Computed properties of SnPbGe2Bi4Te10 (P1)

This crystal was built from SnGeBi2Te5 (Cm; itself made from Ge2Sb2Te5 by substitution) by rearranging the Sn and Bi atoms into a pattern of space group P1, then replacing 50% of the Sn by Pb in an ordered pattern.

VASP relaxed the cell in PBEsol, with PBE PAW potentials (Ge_d, Sn_d, Te, Pb_d, Bi_d), a 500 eV cutoff, Gaussian smearing of 0.02 eV. That geometry also served for the hybrid HSE06@PBE (GPAW). A copy was also relaxed with the machine-learned potential PET-OMAD-S.

Computing times, on virtual CPUs of a shared server
Method | k-points | One run
PBEsol (VASP) | 3×3×2 | not given
GLLB-SC (GPAW) | 3×3×2 | 5.1 min on 2 CPUs
HSE06@PBE (GPAW) | 2×2×1 | 96 s on 6 CPUs
PET-OMAD-S | n/a | under 1 s on 1 CPU
One run is the wall time to compute the 18-atom cell from scratch, at fixed geometry with those k-points, plus any analysis of its bands, orbitals and charges, which differs between methods.

Spin-orbit coupling is left out of the properties listed below, though the crystal holds Bi, Pb and Te.

Property | Method and value
Band gap (eV) | PBEsol gives 0.16, HSE06@PBE gives 0.37
Formation energy (eV/atom) | PBEsol gives −0.160, PET-OMAD-S gives −0.166
Volume per atom (Å³) | PBEsol gives 32.68, PET-OMAD-S gives 32.58
Bulk modulus (GPa) | PET-OMAD-S gives 30

At 0 K, PET-OMAD-S finds no imaginary vibration in a supercell of 72 atoms.

The crystal is triclinic (P1). Its primitive cell in POSCAR format:
SnPbGe2Bi4Te10
1.0
6.8504 -3.1091 0.0096
-0.1331 3.1341 -6.9206
6.8478 9.321 -0.0385
Ge Bi Te Pb Sn
2 4 10 1 1
Direct
0.7302 0.02 0.2582
0.2382 0.0247 0.7498
0.7555 0.6355 0.0445
0.2556 0.6221 0.5535
0.2313 0.1923 0.3532
0.244 0.7793 0.1606
0.4827 0.779 0.8994
0.9826 0.79 0.4007
0.5071 0.3905 0.6751
0.0082 0.382 0.1802
0.024 0.0167 0.9894
0.5176 0.0122 0.4943
0.5151 0.6048 0.3027
0.0167 0.6054 0.8046
0.5062 0.1867 0.112
0.0078 0.1863 0.6072
0.7289 0.1991 0.8492
0.7483 0.7735 0.6654